Relaxed structures: Ti2N2O

A uniaxial stress strained Ti2N2O along [100]. Positive strain is tensile. Indices refer to the conventional cell of the ordered crystal (Cmc21). The atoms and the rest of the lattice relaxed, so that the only stress is the imposed one.

Ti2N2O (Cmc21), -1% uniaxial strain along [100], relaxed in PBEsol (VASP):
{"group": "Cmc2_1", "cell": {"a": 9.924, "b": 6.016, "c": 5.443}, "sites": [["N", "8b", 0.2281, 0.1095, 0.6053], ["O", "4a", 0, 0.1937, 0.24], ["Ti", "8b", 0.1797, 0.155, 0.2711]]}

Ti2N2O (Cmc21), +1% uniaxial strain along [100], relaxed in PBEsol (VASP):
{"group": "Cmc2_1", "cell": {"a": 10.125, "b": 5.95, "c": 5.407}, "sites": [["N", "8b", 0.2265, 0.1086, 0.6055], ["O", "4a", 0, 0.1975, 0.2399], ["Ti", "8b", 0.1771, 0.1585, 0.2709]]}

Ti2N2O (Cmc21), +2% uniaxial strain along [100], relaxed in PBEsol (VASP):
{"group": "Cmc2_1", "cell": {"a": 10.225, "b": 5.918, "c": 5.387}, "sites": [["N", "8b", 0.2257, 0.1084, 0.6057], ["O", "4a", 0, 0.1992, 0.2398], ["Ti", "8b", 0.1759, 0.1602, 0.2708]]}

Ti2N2O (Cmc21), +2% uniaxial strain along [100], other dimensions held, relaxed in PBEsol (VASP):
{"group": "Cmc2_1", "cell": {"a": 10.225, "b": 5.981, "c": 5.427}, "sites": [["N", "8b", 0.2278, 0.1094, 0.6045], ["O", "4a", 0, 0.1897, 0.2433], ["Ti", "8b", 0.177, 0.1566, 0.2702]]}
